Monoclinic Ga2TeS4 from first principles

Ga2TeS4 was modelled from Ga2Te5 (C2/m) by replacing 80% of the Te by S in an ordered pattern.

VASP relaxed the cell in r2SCAN+D3(BJ), with PBE PAW potentials (S, Ga_d, Te), a 450 eV cutoff, Gaussian smearing of 0.02 eV. That geometry also served for the hybrid HSE06+D3(BJ) (VASP). A copy was also relaxed with rev-vdW-DF2 (VASP).

Computing times, on virtual CPUs of a shared AMD EPYC server
Method | k-points | One run
r2SCAN+D3(BJ) (VASP) | 6×6×6 | 4 min on 1 CPU
rev-vdW-DF2 (VASP) | 6×6×6 | 2.4 min on 1 CPU
r2SCAN+rVV10 (VASP) | 6×6×6 | 7 min on 1 CPU
HSE06+D3(BJ) (VASP) | 4×4×4 | 5.2 min on 16 CPUs
One run is the wall time to compute the 7-atom cell from scratch, at fixed geometry with those k-points, plus any analysis of its bands, orbitals and charges, which differs between methods. Semilocal runs correct the energies, forces and stresses of HSE06+D3(BJ) (VASP) for a coarse k-mesh, and a single run's time leaves them out.

Spin-orbit coupling is left out of the properties listed below, though the crystal holds Te. The formation energy's elemental references include the S8 molecule. The HSE06+D3(BJ) k-mesh is coarse, which can put its gap about 0.05 eV off.

The crystal is monoclinic, C2/m (No. 12), with a = 11.842 Å, b = 3.723 Å, c = 9.085 Å, β = 125.3°. Its sites are Ga 4i (0.3798, 0, 0.599); Te 2a (0, 0, 0); S 4i (0.1757, 0, 0.586), 4i (0.4181, 0, 0.134). Ga has 4 S at 2.21 to 2.35 Å; Te has 4 S at 2.69 Å.

Band gap (eV): r2SCAN+D3(BJ) gives 1.57, HSE06+D3(BJ) gives 2.19, rev-vdW-DF2 gives 1.19
Formation energy (eV/atom): r2SCAN+D3(BJ) gives −0.597, rev-vdW-DF2 gives −0.546
Volume per atom (Å³): r2SCAN+D3(BJ) gives 23.34, rev-vdW-DF2 gives 23.34
Bulk modulus (GPa): r2SCAN+D3(BJ) gives 22, rev-vdW-DF2 gives 22
Harmonic-mean electron mass (m_e): r2SCAN+D3(BJ) gives 0.401, rev-vdW-DF2 gives 0.408
Harmonic-mean hole mass (m_e): rev-vdW-DF2 gives 0.57

In r2SCAN+D3(BJ) the gap is indirect; the valence edge is mainly Te p and S p; the conduction edge is mainly Ga s, S p and Ga p.

At 0 K, rev-vdW-DF2 finds no imaginary vibration at the zone centre.